Tb2MnCrC4 (Pmmn)

The starting structure is that of ScCrC2 (Pmmn), with Sc replaced by Tb, and the Cr on one of its sites replaced by Mn.

VASP relaxed the atoms and the lattice in PBE, with PBE PAW potentials (C, Cr_pv, Mn_pv, Tb_3), a 520 eV cutoff, Gaussian smearing of 0.1 eV and 8×3×5 k-points along the computed cell's own vectors. The spins are collinear and spin–orbit coupling is left out, so no moment has an orbital part. An atom's moment is the part within a sphere round it, so the atoms' moments needn't add up to the cell's. In a test, such moments on V to Ni lay typically 0.2 to 0.4 μB from measured ordered moments. In a test, a search of spin orders like the one below ended with antiparallel spins for three in four known antiferromagnets, and with parallel ones for seven in eight ferromagnets.

Computing times, on virtual CPUs of a shared server
Method | k-points | Work | Runs | Total CPU time
PBE (VASP) | 8×3×5 | 1 cell of 16 atoms, relaxed | 10 | 3.3 h
A total includes any relaxation, mostly from another method's geometry, and further runs for band edges, spin states, other properties or references, whose cells and meshes can differ.

The 4f electrons of Tb are frozen in the core, as in Tb³⁺, so no computed moment includes theirs. By Hund's rules the free ion has 9 μB, from spin and orbit together, and a crystal's field can lower that. The PBE formation energy is against the pure elements, each relaxed by the same method, and has no fitted corrections. In a test on known compounds, such values lay typically 0.05 eV per atom from measured enthalpies, and over 0.18 in one case of ten. It doesn't show whether the crystal is stable against other compounds.

Net spin moment of the 16-atom cell, without the 4f electrons of Tb: PBE gives 0.00 μB
Formation energy: PBE gives −0.188 eV/atom
Volume: PBE gives 12.09 Å³ per atom

In PBE the state given has antiparallel spins that cancel, and no gap or one of under 0.1 eV. Its spins started with sizes of 3 μB on Cr and 4 μB on Mn. The crystal was first relaxed from a start with parallel spins, and two other patterns of signs were then tried at that geometry. The lower lay 14 meV per atom of Cr or Mn below the first state, so it was relaxed in its turn and is the one given. The first had antiparallel spins that don't cancel, with a net moment of 3.26 μB for this cell. An order that wasn't tried may lie lower. The relaxation kept the symmetry of the atoms and their starting spins. Any distortions of under 0.02 Å were then averaged out.

The crystal is orthorhombic (Pmmn). Its 16-atom cell in JSON:
{"lattice_angstrom": [[3.4282, 0.0, 0.0], [0.0, 9.5788, 0.0], [0.0, 0.0, 5.8895]], "species": ["C", "C", "C", "C", "C", "C", "C", "C", "Cr", "Cr", "Mn", "Mn", "Tb", "Tb", "Tb", "Tb"], "fractional": [[0.0, 0.4229, 0.417], [0.0, 0.5771, 0.417], [0.5, 0.0771, 0.583], [0.5, 0.9229, 0.583], [0.0, 0.9239, 0.0874], [0.0, 0.0761, 0.0874], [0.5, 0.5761, 0.9126], [0.5, 0.4239, 0.9126], [0.0, 0.0, 0.4222], [0.5, 0.5, 0.5778], [0.0, 0.5, 0.0847], [0.5, 0.0, 0.9153], [0.0, 0.75, 0.7504], [0.0, 0.25, 0.7504], [0.5, 0.75, 0.2496], [0.5, 0.25, 0.2496]]}

Spin moments in μB, without the 4f electrons of Tb, in the same order of atoms:
PBE: 0.00 0.00 0.00 0.00 0.02 0.02 −0.02 −0.02 1.06 −1.06 2.23 −2.23 0.03 0.03 −0.03 −0.03